Relaxed structures: Cr2GaC

A uniaxial stress strained Cr2GaC along [1-100]. Positive strain is tensile. Indices refer to the conventional cell of the ordered crystal (P63/mmc). The atoms and the rest of the lattice relaxed, so that the only stress is the imposed one.

Cr2GaC (P63/mmc), -3% uniaxial strain along [1-100], relaxed in PBEsol (GPAW):
{"group": "Cmcm", "cell": {"a": 2.851, "b": 4.768, "c": 12.512}, "sites": [["C", "4a", 0, 0, 0], ["Cr", "8f", 0, 0.3349, 0.5857], ["Ga", "4c", 0, 0.3289, 0.25]]}

Cr2GaC (P63/mmc), -1.5% uniaxial strain along [1-100], relaxed in PBEsol (GPAW):
{"group": "Cmcm", "cell": {"a": 2.844, "b": 4.842, "c": 12.451}, "sites": [["C", "4a", 0, 0, 0], ["Cr", "8f", 0, 0.334, 0.5854], ["Ga", "4c", 0, 0.3313, 0.25]]}

Cr2GaC (P63/mmc), +1.5% uniaxial strain along [1-100], relaxed in PBEsol (GPAW):
{"group": "Cmcm", "cell": {"a": 2.833, "b": 4.989, "c": 12.325}, "sites": [["C", "4a", 0, 0, 0], ["Cr", "8f", 0, 0.3328, 0.0847], ["Ga", "4c", 0, 0.3349, 0.75]]}

Cr2GaC (P63/mmc), +3% uniaxial strain along [1-100], relaxed in PBEsol (GPAW):
{"group": "Cmcm", "cell": {"a": 2.829, "b": 5.063, "c": 12.258}, "sites": [["C", "4a", 0, 0, 0], ["Cr", "8f", 0, 0.3323, 0.0843], ["Ga", "4c", 0, 0.3362, 0.75]]}

Cr2GaC (P63/mmc), +3% uniaxial strain along [1-100], other dimensions held, relaxed in PBEsol (GPAW):
{"group": "Cmcm", "cell": {"a": 2.838, "b": 5.063, "c": 12.388}, "sites": [["C", "4a", 0, 0, 0], ["Cr", "8f", 0, 0.3325, 0.0837], ["Ga", "4c", 0, 0.3353, 0.75]]}
